Trigonal SrCdS2O8 from first principles

SrCdS2O8 was derived from SrMgS2O8 (R-3) by replacing Mg by Cd.

How was it computed?
Structure relaxed by r2SCAN in the program VASP. Also run on that structure: the hybrid HSE06 (VASP). Relaxed separately: PBEsol (VASP) and the machine-learned potential SevenNet-l3i5.

Computing times, on virtual CPUs of a shared Intel Xeon server
Method | k-points | One run
r2SCAN (VASP) | 6×6×6 | not given
PBEsol (VASP) | 6×6×6 | not given
r2SCAN+rVV10 (VASP) | 6×6×6 | not given
TASK (GPAW) | 6×6×6 | 28 min on 4 CPUs
HSE06 (VASP) | 3×3×3 | not given
SevenNet-l3i5 | n/a | under 1 s on 1 CPU
One run is the wall time to compute the 12-atom cell from scratch, at fixed geometry with those k-points, plus any analysis of its bands, orbitals and charges, which differs between methods. Semilocal runs correct the energies, forces and stresses of HSE06 (VASP) for a coarse k-mesh, and a single run's time leaves them out.

The formation energy's elemental references include the S8 molecule. The HSE06 k-mesh is coarse, which can put its gap about 0.05 eV off.

What does the calculation predict?
Property | Method and value
Band gap (eV) | r2SCAN gives 5.23, HSE06 gives 6.48, PBEsol gives 4.44
Formation energy (eV/atom) | r2SCAN gives −1.998, PBEsol gives −1.889, SevenNet-l3i5 gives −1.770
Volume per atom (Å³) | r2SCAN gives 12.55, PBEsol gives 12.47, SevenNet-l3i5 gives 13.19
Bulk modulus (GPa) | r2SCAN gives 65, PBEsol gives 62, SevenNet-l3i5 gives 52
Harmonic-mean electron mass (m_e) | r2SCAN gives 0.598, HSE06 gives 0.580, PBEsol gives 0.572
Shear modulus (GPa) | r2SCAN gives 31, PBEsol gives 29, SevenNet-l3i5 gives 22

In r2SCAN the gap is indirect; the valence edge is mainly O p; the conduction edge is mainly Cd s and O s.

What is known of its stability?
At 0 K, PBEsol finds no imaginary vibration at the zone centre.

Where are the atoms?
{"space_group": "R-3 (No. 148, hexagonal axes)", "abc_angstrom": [4.913, 4.913, 21.604], "angles": [90, 90, 120], "sites": [["O", "6c", 0, 0, 0.321], ["O", "18f", 0.2958, 0.0215, 0.2311], ["Cd", "3b", 0, 0, 0.5], ["S", "6c", 0, 0, 0.2526], ["Sr", "3a", 0, 0, 0]]}

Cd has 6 O at 2.31 Å.